Relaxed structures: BaBF5

In BaBF5, a fraction x of the Ba atoms was replaced by Sr. Every composition used one cell of 14 atoms with 2 of these sites, and the atoms and the lattice relaxed.

BaBF5 (Amm2), relaxed in HSE06 (VASP):
{"group": "Amm2", "cell": {"a": 5.312, "b": 4.839, "c": 7.678}, "sites": [["B", "2b", 0.5, 0, 0.5906], ["Ba", "2a", 0, 0, 0.0008], ["F", "2a", 0, 0, 0.341], ["F", "4c", 0.2799, 0, 0.6923], ["F", "4e", 0.5, 0.2377, 0.4888]]}

BaBF5 (Amm2), relaxed in PBEsol (Quantum ESPRESSO):
{"group": "Amm2", "cell": {"a": 5.253, "b": 4.809, "c": 7.628}, "sites": [["B", "2b", 0.5, 0, 0.5895], ["Ba", "2a", 0, 0, 0.0036], ["F", "2a", 0, 0, 0.3442], ["F", "4c", 0.2761, 0, 0.6923], ["F", "4e", 0.5, 0.2404, 0.4865]]}

BaBF5 (Amm2), relaxed in r2SCAN (VASP):
{"group": "Amm2", "cell": {"a": 5.221, "b": 4.817, "c": 7.598}, "sites": [["B", "2b", 0.5, 0, 0.5881], ["Ba", "2a", 0, 0, 0.0063], ["F", "2a", 0, 0, 0.3478], ["F", "4c", 0.2755, 0, 0.6915], ["F", "4e", 0.5, 0.2395, 0.4848]]}

BaSrB2F10 (Imm2), unstable to distortion according to a learned potential, relaxed in PBEsol (Quantum ESPRESSO):
{"group": "Imm2", "cell": {"a": 4.757, "b": 10.301, "c": 7.451}, "sites": [["B", "4d", 0, 0.2528, 0.4089], ["Ba", "2b", 0, 0.5, 0.9941], ["F", "2a", 0, 0, 0.6807], ["F", "2b", 0, 0.5, 0.6407], ["F", "4d", 0, 0.1339, 0.3107], ["F", "4d", 0, 0.3623, 0.298], ["F", "8e", 0.243, 0.2555, 0.5138], ["Sr", "2a", 0, 0, 0.0046]]}

SrBF5 (Amm2), relaxed in HSE06 (VASP):
{"group": "Amm2", "cell": {"a": 5.088, "b": 4.753, "c": 7.325}, "sites": [["B", "2b", 0.5, 0, 0.5936], ["F", "2a", 0, 0, 0.333], ["F", "4c", 0.2694, 0, 0.6985], ["F", "4e", 0.5, 0.2423, 0.4881], ["Sr", "2a", 0, 0, 0.995]]}

SrBF5 (Amm2), relaxed in PBEsol (Quantum ESPRESSO):
{"group": "Amm2", "cell": {"a": 5.033, "b": 4.722, "c": 7.251}, "sites": [["B", "2b", 0.5, 0, 0.5928], ["F", "2a", 0, 0, 0.3353], ["F", "4c", 0.2653, 0, 0.6989], ["F", "4e", 0.5, 0.245, 0.4857], ["Sr", "2a", 0, 0, 0.9975]]}

SrBF5 (Amm2), relaxed in r2SCAN (VASP):
{"group": "Amm2", "cell": {"a": 5.003, "b": 4.715, "c": 7.256}, "sites": [["B", "2b", 0.5, 0, 0.5912], ["F", "2a", 0, 0, 0.3403], ["F", "4c", 0.2647, 0, 0.6974], ["F", "4e", 0.5, 0.2448, 0.4843], ["Sr", "2a", 0, 0, 0.9999]]}
